Relaxed structures: Cd4STe3

In Cd4STe3, every Cd atom was replaced by Zn or Hg. Each began in the structure of Cd4STe3, and the atoms and the lattice relaxed within its symmetry.

Cd4STe3 (Amm2), relaxed in r2SCAN:
{"group": "Amm2", "cell": {"a": 4.518, "b": 9.049, "c": 12.754}, "sites": [["Cd", "2b", 0.5, 0, 0.5003], ["Cd", "2b", 0.5, 0, 0.9855], ["Cd", "4d", 0, 0.2315, 0.7575], ["S", "2a", 0, 0, 0.8767], ["Te", "2a", 0, 0, 0.3719], ["Te", "4e", 0.5, 0.2472, 0.1252]]}

Cd4STe3 (Amm2), relaxed in PBEsol:
{"group": "Amm2", "cell": {"a": 4.472, "b": 8.956, "c": 12.627}, "sites": [["Cd", "2b", 0.5, 0, 0.5005], ["Cd", "2b", 0.5, 0, 0.9854], ["Cd", "4d", 0, 0.2314, 0.7575], ["S", "2a", 0, 0, 0.8768], ["Te", "2a", 0, 0, 0.3718], ["Te", "4e", 0.5, 0.247, 0.1252]]}

Cd4STe3 (Amm2), relaxed in HISS+SOC:
{"group": "Amm2", "cell": {"a": 4.493, "b": 9.003, "c": 12.709}, "sites": [["Cd", "2b", 0.5, 0, 0.5004], ["Cd", "2b", 0.5, 0, 0.9856], ["Cd", "4d", 0, 0.2318, 0.7575], ["S", "2a", 0, 0, 0.8764], ["Te", "2a", 0, 0, 0.3721], ["Te", "4e", 0.5, 0.2473, 0.1252]]}

Zn4STe3 (Amm2), relaxed in r2SCAN:
{"group": "Amm2", "cell": {"a": 4.206, "b": 8.408, "c": 11.856}, "sites": [["S", "2a", 0, 0, 0.8757], ["Te", "2a", 0, 0, 0.3726], ["Te", "4e", 0.5, 0.2491, 0.1253], ["Zn", "2b", 0.5, 0, 0.4998], ["Zn", "2b", 0.5, 0, 0.9855], ["Zn", "4d", 0, 0.2305, 0.7579]]}

Zn4STe3 (Amm2), relaxed in PBEsol:
{"group": "Amm2", "cell": {"a": 4.173, "b": 8.345, "c": 11.767}, "sites": [["S", "2a", 0, 0, 0.876], ["Te", "2a", 0, 0, 0.3723], ["Te", "4e", 0.5, 0.2488, 0.1253], ["Zn", "2b", 0.5, 0, 0.4998], ["Zn", "2b", 0.5, 0, 0.9852], ["Zn", "4d", 0, 0.2301, 0.758]]}

Zn4STe3 (Amm2), relaxed in HISS+SOC:
{"group": "Amm2", "cell": {"a": 4.199, "b": 8.399, "c": 11.862}, "sites": [["S", "2a", 0, 0, 0.8757], ["Te", "2a", 0, 0, 0.3726], ["Te", "4e", 0.5, 0.249, 0.1253], ["Zn", "2b", 0.5, 0, 0.4998], ["Zn", "2b", 0.5, 0, 0.9856], ["Zn", "4d", 0, 0.2306, 0.7579]]}

Hg4STe3 (Amm2), relaxed in PBEsol (doubtful: two programs disagree under PBEsol):
{"group": "Amm2", "cell": {"a": 4.496, "b": 9.015, "c": 12.672}, "sites": [["Hg", "2b", 0.5, 0, 0.4984], ["Hg", "2b", 0.5, 0, 0.9892], ["Hg", "4d", 0, 0.23, 0.7574], ["S", "2a", 0, 0, 0.8774], ["Te", "2a", 0, 0, 0.3702], ["Te", "4e", 0.5, 0.2495, 0.125]]}

Hg4STe3 (Amm2), relaxed in HISS+SOC:
{"group": "Amm2", "cell": {"a": 4.499, "b": 8.983, "c": 12.631}, "sites": [["Hg", "2b", 0.5, 0, 0.4996], ["Hg", "2b", 0.5, 0, 0.9879], ["Hg", "4d", 0, 0.2321, 0.757], ["S", "2a", 0, 0, 0.8759], ["Te", "2a", 0, 0, 0.3724], ["Te", "4e", 0.5, 0.2486, 0.1251]]}

Hg4STe3 (Amm2), held on the lattice of Cd4STe3, relaxed in r2SCAN:
{"group": "Amm2", "cell": {"a": 4.518, "b": 9.049, "c": 12.754}, "sites": [["Hg", "2b", 0.5, 0, 0.4977], ["Hg", "2b", 0.5, 0, 0.9898], ["Hg", "4d", 0, 0.2295, 0.7573], ["S", "2a", 0, 0, 0.8779], ["Te", "2a", 0, 0, 0.3699], ["Te", "4e", 0.5, 0.2499, 0.125]]}

Hg4STe3 (Amm2), held on the lattice of Cd4STe3, relaxed in PBEsol:
{"group": "Amm2", "cell": {"a": 4.472, "b": 8.957, "c": 12.627}, "sites": [["Hg", "2b", 0.5, 0, 0.4988], ["Hg", "2b", 0.5, 0, 0.9883], ["Hg", "4d", 0, 0.2301, 0.7574], ["S", "2a", 0, 0, 0.8775], ["Te", "2a", 0, 0, 0.3704], ["Te", "4e", 0.5, 0.2488, 0.1251]]}

Hg4STe3 (Amm2), held on the lattice of Cd4STe3, relaxed in HISS+SOC:
{"group": "Amm2", "cell": {"a": 4.493, "b": 9.003, "c": 12.709}, "sites": [["Hg", "2b", 0.5, 0, 0.4997], ["Hg", "2b", 0.5, 0, 0.9883], ["Hg", "4d", 0, 0.2321, 0.7571], ["S", "2a", 0, 0, 0.8757], ["Te", "2a", 0, 0, 0.3722], ["Te", "4e", 0.5, 0.2488, 0.1249]]}
